Relaxed structures: Ba2SrCu3As3

A uniaxial stress strained Ba2SrCu3As3 along [11-20]. Positive strain is tensile. Indices refer to the conventional cell of the ordered crystal (R32). On the hexagonal axes of the simpler crystal in which Sr and Ba aren't told apart, [11-20] is of the type <10-10>. The atoms and the rest of the lattice relaxed, so that the only stress is the imposed one.

Ba2SrCu3As3 (R32), relaxed in r2SCAN:
{"group": "R32", "cell": {"a": 7.412, "c": 27.433}, "sites": [["As", "18f", 0.0001, 0.336, 0.9185], ["Ba", "3a", 0, 0, 0], ["Ba", "3b", 0, 0, 0.5], ["Ba", "6c", 0, 0, 0.1663], ["Cu", "18f", 0, 0.6654, 0.9195], ["Sr", "6c", 0, 0, 0.3333]]}

Ba2SrCu3As3 (R32), relaxed in PBEsol:
{"group": "R32", "cell": {"a": 7.327, "c": 27.074}, "sites": [["As", "18f", 0.0001, 0.3358, 0.4184], ["Ba", "3a", 0, 0, 0], ["Ba", "3b", 0, 0, 0.5], ["Ba", "6c", 0, 0, 0.3337], ["Cu", "18f", 0, 0.6658, 0.4195], ["Sr", "6c", 0, 0, 0.1667]]}

Ba2SrCu3As3 (R32), relaxed in r2SCAN+D3(BJ)-ATM:
{"group": "R32", "cell": {"a": 7.38, "c": 27.245}, "sites": [["As", "18f", 0.0001, 0.3361, 0.4186], ["Ba", "3a", 0, 0, 0], ["Ba", "3b", 0, 0, 0.5], ["Ba", "6c", 0, 0, 0.3337], ["Cu", "18f", 0, 0.6655, 0.4196], ["Sr", "6c", 0, 0, 0.1667]]}

Ba2SrCu3As3 (R32), -0.5% uniaxial strain along [11-20], relaxed in r2SCAN:
{"group": "C2", "cell": {"a": 12.854, "b": 7.375, "c": 10.107, "beta": 115.08}, "sites": [["As", "4c", 0.0815, 0.9963, 0.2444], ["As", "4c", 0.0866, 0.5001, 0.7557], ["As", "4c", 0.2494, 0.5003, 0.2443], ["Ba", "2a", 0, 0.3325, 0], ["Ba", "2b", 0, 0.8326, 0.5], ["Ba", "4c", 0.1663, 0.3326, 0.4988], ["Cu", "4c", 0.0805, 0.6665, 0.2415], ["Cu", "4c", 0.0868, 0.1648, 0.7586], ["Cu", "4c", 0.2477, 0.1647, 0.2414], ["Sr", "4c", 0.1667, 0.8322, 0]]}

Ba2SrCu3As3 (R32), -0.5% uniaxial strain along [11-20], relaxed in PBEsol:
{"group": "C2", "cell": {"a": 12.709, "b": 7.29, "c": 9.978, "beta": 115.12}, "sites": [["As", "4c", 0.0817, 0.9966, 0.245], ["As", "4c", 0.0863, 0.5, 0.7551], ["As", "4c", 0.2495, 0.5002, 0.2449], ["Ba", "2a", 0, 0.3325, 0], ["Ba", "2b", 0, 0.8327, 0.5], ["Ba", "4c", 0.1663, 0.3327, 0.499], ["Cu", "4c", 0.0806, 0.6661, 0.2417], ["Cu", "4c", 0.0866, 0.1648, 0.7584], ["Cu", "4c", 0.2476, 0.1648, 0.2416], ["Sr", "4c", 0.1667, 0.8323, 0.0001]]}

Ba2SrCu3As3 (R32), +0.5% uniaxial strain along [11-20], relaxed in r2SCAN:
{"group": "C2", "cell": {"a": 12.822, "b": 7.449, "c": 10.086, "beta": 115.07}, "sites": [["As", "4c", 0.0815, 0.3306, 0.2444], ["As", "4c", 0.0865, 0.8346, 0.7556], ["As", "4c", 0.2494, 0.8348, 0.2444], ["Ba", "2a", 0, 0.6665, 0], ["Ba", "2b", 0, 0.1663, 0.5], ["Ba", "4c", 0.1663, 0.6663, 0.4988], ["Cu", "4c", 0.0805, 0.0016, 0.2413], ["Cu", "4c", 0.0869, 0.4995, 0.7586], ["Cu", "4c", 0.2478, 0.4995, 0.2414], ["Sr", "4c", 0.1667, 0.1667, 0]]}

Ba2SrCu3As3 (R32), +0.5% uniaxial strain along [11-20], relaxed in PBEsol:
{"group": "C2", "cell": {"a": 12.674, "b": 7.364, "c": 9.956, "beta": 115.11}, "sites": [["As", "4c", 0.0817, 0.3309, 0.2449], ["As", "4c", 0.0862, 0.8344, 0.755], ["As", "4c", 0.2495, 0.8346, 0.245], ["Ba", "2a", 0, 0.6664, 0], ["Ba", "2b", 0, 0.1663, 0.5], ["Ba", "4c", 0.1663, 0.6663, 0.499], ["Cu", "4c", 0.0805, 0.0013, 0.2415], ["Cu", "4c", 0.0866, 0.4998, 0.7584], ["Cu", "4c", 0.2477, 0.4998, 0.2416], ["Sr", "4c", 0.1667, 0.1666, 0.0001]]}

Ba2SrCu3As3 (R32), +1% uniaxial strain along [11-20], relaxed in r2SCAN:
{"group": "C2", "cell": {"a": 12.807, "b": 7.486, "c": 10.076, "beta": 115.07}, "sites": [["As", "4c", 0.0815, 0.3306, 0.2443], ["As", "4c", 0.0865, 0.8346, 0.7555], ["As", "4c", 0.2494, 0.8348, 0.2445], ["Ba", "2a", 0, 0.6663, 0], ["Ba", "2b", 0, 0.166, 0.5], ["Ba", "4c", 0.1663, 0.666, 0.4988], ["Cu", "4c", 0.0804, 0.0018, 0.2412], ["Cu", "4c", 0.0869, 0.4997, 0.7586], ["Cu", "4c", 0.2478, 0.4996, 0.2414], ["Sr", "4c", 0.1667, 0.1667, 0]]}

Ba2SrCu3As3 (R32), +1% uniaxial strain along [11-20], relaxed in PBEsol:
{"group": "C2", "cell": {"a": 12.657, "b": 7.4, "c": 9.946, "beta": 115.1}, "sites": [["As", "4c", 0.0817, 0.3308, 0.2448], ["As", "4c", 0.0862, 0.8345, 0.755], ["As", "4c", 0.2495, 0.8346, 0.245], ["Ba", "2a", 0, 0.6662, 0], ["Ba", "2b", 0, 0.1659, 0.5], ["Ba", "4c", 0.1663, 0.6659, 0.499], ["Cu", "4c", 0.0805, 0.0016, 0.2414], ["Cu", "4c", 0.0866, 0.5, 0.7584], ["Cu", "4c", 0.2477, 0.5, 0.2416], ["Sr", "4c", 0.1667, 0.1667, 0.0001]]}

Ba2SrCu3As3 (R32), +1% uniaxial strain along [11-20], relaxed in r2SCAN+D3(BJ)-ATM:
{"group": "C2", "cell": {"a": 12.75, "b": 7.453, "c": 10.011, "beta": 115.12}, "sites": [["As", "4c", 0.0815, 0.3305, 0.2442], ["As", "4c", 0.0866, 0.8346, 0.7556], ["As", "4c", 0.2494, 0.8348, 0.2444], ["Ba", "2a", 0, 0.6662, 0], ["Ba", "2b", 0, 0.166, 0.5], ["Ba", "4c", 0.1663, 0.666, 0.4988], ["Cu", "4c", 0.0804, 0.0017, 0.241], ["Cu", "4c", 0.0869, 0.4998, 0.7587], ["Cu", "4c", 0.2477, 0.4997, 0.2412], ["Sr", "4c", 0.1667, 0.1667, 0]]}

Ba2SrCu3As3 (R32), +1% uniaxial strain along [11-20], other dimensions held, relaxed in r2SCAN:
{"group": "C2", "cell": {"a": 12.838, "b": 7.486, "c": 10.096, "beta": 115.08}, "sites": [["As", "4c", 0.0815, 0.3306, 0.2444], ["As", "4c", 0.0865, 0.8346, 0.7555], ["As", "4c", 0.2494, 0.8348, 0.2445], ["Ba", "2a", 0, 0.6664, 0], ["Ba", "2b", 0, 0.1662, 0.5], ["Ba", "4c", 0.1663, 0.6661, 0.4988], ["Cu", "4c", 0.0805, 0.0018, 0.2413], ["Cu", "4c", 0.0869, 0.4996, 0.7586], ["Cu", "4c", 0.2479, 0.4995, 0.2414], ["Sr", "4c", 0.1667, 0.1667, 0]]}

Ba2SrCu3As3 (R32), +1% uniaxial strain along [11-20], other dimensions held, relaxed in PBEsol:
{"group": "C2", "cell": {"a": 12.691, "b": 7.4, "c": 9.967, "beta": 115.11}, "sites": [["As", "4c", 0.0817, 0.3309, 0.2449], ["As", "4c", 0.0862, 0.8344, 0.755], ["As", "4c", 0.2495, 0.8346, 0.245], ["Ba", "2a", 0, 0.6663, 0], ["Ba", "2b", 0, 0.1661, 0.5], ["Ba", "4c", 0.1663, 0.666, 0.499], ["Cu", "4c", 0.0805, 0.0015, 0.2415], ["Cu", "4c", 0.0866, 0.4999, 0.7583], ["Cu", "4c", 0.2477, 0.4999, 0.2417], ["Sr", "4c", 0.1667, 0.1667, 0.0001]]}
